Relaxed structures: Ca2ZnN2

In Ca2ZnN2, a fraction x of the Ca atoms was replaced by Ba. Every composition used one cell of 10 atoms with 4 of these sites, and the atoms and the lattice relaxed.

Ca2ZnN2 (I4/mmm), relaxed in LDA (VASP):
{"group": "I4/mmm", "cell": {"a": 3.506, "c": 12.335}, "sites": [["Ca", "4e", 0, 0, 0.3369], ["N", "4e", 0, 0, 0.1464], ["Zn", "2a", 0, 0, 0]]}

BaCa3Zn2N4 (Amm2), relaxed in LDA (VASP):
{"group": "Amm2", "cell": {"a": 5.115, "b": 5.212, "c": 12.619}, "sites": [["Ba", "2b", 0.5, 0, 0.8332], ["Ca", "2a", 0, 0, 0.3393], ["Ca", "2a", 0, 0, 0.6624], ["Ca", "2b", 0.5, 0, 0.1601], ["N", "2a", 0, 0, 0.156], ["N", "2a", 0, 0, 0.8685], ["N", "2b", 0.5, 0, 0.3475], ["N", "2b", 0.5, 0, 0.632], ["Zn", "2a", 0, 0, 0.011], ["Zn", "2b", 0.5, 0, 0.49]]}

BaCaZnN2 (Cmcm), unstable to distortion according to a learned potential, relaxed in LDA (VASP):
{"group": "Cmcm", "cell": {"a": 5.493, "b": 12.711, "c": 5.251}, "sites": [["Ba", "4c", 0, 0.0864, 0.25], ["Ca", "4c", 0, 0.4107, 0.25], ["N", "4c", 0, 0.1267, 0.75], ["N", "4c", 0, 0.4103, 0.75], ["Zn", "4c", 0, 0.2673, 0.75]]}

BaCaZnN2 (Cmcm), unstable to distortion according to a learned potential, relaxed in r2SCAN (our DFT code):
{"group": "Cmcm", "cell": {"a": 5.61, "b": 12.847, "c": 5.403}, "sites": [["Ba", "4c", 0, 0.0895, 0.25], ["Ca", "4c", 0, 0.4121, 0.25], ["N", "4c", 0, 0.1258, 0.75], ["N", "4c", 0, 0.4085, 0.75], ["Zn", "4c", 0, 0.266, 0.75]]}

Ba3CaZn2N4 (Amm2), unstable to distortion according to a learned potential, relaxed in LDA (VASP):
{"group": "Amm2", "cell": {"a": 5.574, "b": 5.645, "c": 12.62}, "sites": [["Ba", "2a", 0, 0, 0.661], ["Ba", "2b", 0.5, 0, 0.1497], ["Ba", "2b", 0.5, 0, 0.8415], ["Ca", "2a", 0, 0, 0.3371], ["N", "2a", 0, 0, 0.1569], ["N", "2a", 0, 0, 0.8696], ["N", "2b", 0.5, 0, 0.3484], ["N", "2b", 0.5, 0, 0.6328], ["Zn", "2a", 0, 0, 0.0121], ["Zn", "2b", 0.5, 0, 0.491]]}

Ba2ZnN2 (I4/mmm), relaxed in PBE (our DFT code):
{"group": "I4/mmm", "cell": {"a": 4.2, "c": 12.955}, "sites": [["Ba", "4e", 0, 0, 0.3439], ["N", "4e", 0, 0, 0.1419], ["Zn", "2a", 0, 0, 0]]}

Ba2ZnN2 (I4/mmm), relaxed in LDA (VASP):
{"group": "I4/mmm", "cell": {"a": 4.081, "c": 12.694}, "sites": [["Ba", "4e", 0, 0, 0.3449], ["N", "4e", 0, 0, 0.1421], ["Zn", "2a", 0, 0, 0]]}
